Crystal record: Ca2La2Zn2Al (R3m)

Ca2La2Zn2Al was modelled from Ca4Zn2Al (R-3m) by making a 4 + 4 superlattice of Ca and La (0001) planes (on the ordered crystal's own axes).

We optimised the atoms and lattice with plane-wave r2SCAN in our DFT code, keeping the symmetry. For comparison we relaxed it with the hybrid HSE06 (our DFT code), PBEsol (our DFT code) and the machine-learned potential PET-OMat-S.

Computing times, on virtual CPUs of a shared AMD EPYC server
Method | k-points | One run
r2SCAN (our DFT code) | 7×7×7 | 3.1 min on 2 CPUs
r2SCAN (VASP) | 7×7×7 | not given
PBEsol (our DFT code) | 7×7×7 | 2.7 min on 1 CPU
r2SCAN+SOC (our DFT code) | 7×7×7 | 4 min on 4 CPUs
HSE06 (our DFT code) | 7×7×7 | 3.2 min on 16 CPUs
HISS (our DFT code) | 7×7×7 | 3.4 min on 16 CPUs
PET-OMat-S | n/a | under 1 s on 1 CPU
One run is the wall time to compute the 14-atom cell from scratch, at fixed geometry with those k-points, plus any analysis of its bands, orbitals and charges, which differs between methods.

HSE06 tends to make a metal's bands too wide and its moments too large, so a GGA is often nearer to measurement. The density of states is a broadened average over interpolated bands, and can be 20% or more from the value at the Fermi level itself.

data_Ca2La2Zn2Al
_symmetry_space_group_name_H-M 'R3m'
_symmetry_Int_Tables_number 160
_cell_length_a 5.228
_cell_length_b 5.228
_cell_length_c 50.693
_cell_angle_alpha 90
_cell_angle_beta 90
_cell_angle_gamma 120
loop_
_atom_site_label
_atom_site_fract_x
_atom_site_fract_y
_atom_site_fract_z
Al1 0 0 0.9991
Al2 0 0 0.501
La1 0 0 0.0636
Ca1 0 0 0.5646
La2 0 0 0.4357
Ca2 0 0 0.9369
Ca3 0 0 0.6888
La3 0 0 0.1913
La4 0 0 0.8087
Ca4 0 0 0.3111
Zn1 0 0 0.1271
Zn2 0 0 0.6273
Zn3 0 0 0.3732
Zn4 0 0 0.8715

Method | Formation energy (eV/atom) | Volume per atom (Å³) | Bulk modulus (GPa) | Density of states within 0.4 eV of E_F (states/eV per atom)
r2SCAN | −0.201 | 28.57 | n/a | 0.82
HSE06 | −0.189 | 29.39 | n/a | 0.71
PBEsol | −0.161 | 27.26 | n/a | 0.88
PET-OMat-S | −0.188 | 28.93 | 31 | n/a

It has no band gap in r2SCAN. It has none in HSE06 or HISS either.

At 0 K, PET-OMat-S finds no imaginary vibration in a supercell of 56 atoms.